Relaxed structures: In2PAs

In In2PAs, every In atom was replaced by Al or Ga. Each began in the structure of In2PAs, and the atoms and the lattice relaxed within its symmetry.

Ga2PAs (Cm), held on the lattice of In2PAs, relaxed in PBE:
{"group": "Cm", "cell": {"a": 14.237, "b": 4.292, "c": 7.44, "beta": 100.03}, "sites": [["As", "2a", 0.0634, 0.5, 0.1893], ["As", "2a", 0.3121, 0.5, 0.9346], ["Ga", "2a", 0.0028, 0, 0.992], ["Ga", "2a", 0.2466, 0, 0.742], ["Ga", "2a", 0.2534, 0.5, 0.2584], ["Ga", "2a", 0.4972, 0, 0.5071], ["P", "2a", 0.0615, 0, 0.6854], ["P", "2a", 0.313, 0, 0.4413]]}
